Relaxed structures: Ti4Si3Ge

A uniaxial stress strained Ti4Si3Ge along [100]. Positive strain is tensile. Indices refer to the conventional cell of the ordered crystal (P2/m). The atoms and the rest of the lattice relaxed, so that the only stress is the imposed one.

Ti4Si3Ge (P2/m), -1.5% uniaxial strain along [100], relaxed in PBE (GPAW):
{"group": "P2/m", "cell": {"a": 4.299, "b": 3.668, "c": 7.621, "beta": 93.81}, "sites": [["Ge", "1e", 0.5, 0.5, 0], ["Si", "1a", 0, 0, 0], ["Si", "1c", 0, 0, 0.5], ["Si", "1h", 0.5, 0.5, 0.5], ["Ti", "2m", 0.4977, 0, 0.2567], ["Ti", "2n", 0.0013, 0.5, 0.7467]]}

Ti4Si3Ge (P2/m), -0.75% uniaxial strain along [100], relaxed in PBE (GPAW):
{"group": "P2/m", "cell": {"a": 4.332, "b": 3.661, "c": 7.607, "beta": 94.11}, "sites": [["Ge", "1e", 0.5, 0.5, 0], ["Si", "1a", 0, 0, 0], ["Si", "1c", 0, 0, 0.5], ["Si", "1h", 0.5, 0.5, 0.5], ["Ti", "2m", 0.4976, 0, 0.2568], ["Ti", "2n", 0.0013, 0.5, 0.7467]]}

Ti4Si3Ge (P2/m), +0.75% uniaxial strain along [100], relaxed in PBE (GPAW):
{"group": "P2/m", "cell": {"a": 4.397, "b": 3.65, "c": 7.578, "beta": 94.77}, "sites": [["Ge", "1e", 0.5, 0.5, 0], ["Si", "1a", 0, 0, 0], ["Si", "1c", 0, 0, 0.5], ["Si", "1h", 0.5, 0.5, 0.5], ["Ti", "2m", 0.4962, 0, 0.2569], ["Ti", "2n", 0.0026, 0.5, 0.7467]]}

Ti4Si3Ge (P2/m), +1.5% uniaxial strain along [100], relaxed in PBE (GPAW):
{"group": "P2/m", "cell": {"a": 4.43, "b": 3.646, "c": 7.563, "beta": 95.12}, "sites": [["Ge", "1e", 0.5, 0.5, 0], ["Si", "1a", 0, 0, 0], ["Si", "1c", 0, 0, 0.5], ["Si", "1h", 0.5, 0.5, 0.5], ["Ti", "2m", 0.4971, 0, 0.2569], ["Ti", "2n", 0.0017, 0.5, 0.7467]]}

Ti4Si3Ge (P2/m), +1.5% uniaxial strain along [100], other dimensions held, relaxed in PBE (GPAW):
{"group": "P2/m", "cell": {"a": 4.43, "b": 3.656, "c": 7.593, "beta": 94.51}, "sites": [["Ge", "1e", 0.5, 0.5, 0], ["Si", "1a", 0, 0, 0], ["Si", "1c", 0, 0, 0.5], ["Si", "1h", 0.5, 0.5, 0.5], ["Ti", "2m", 0.4972, 0, 0.2569], ["Ti", "2n", 0.0017, 0.5, 0.7467]]}
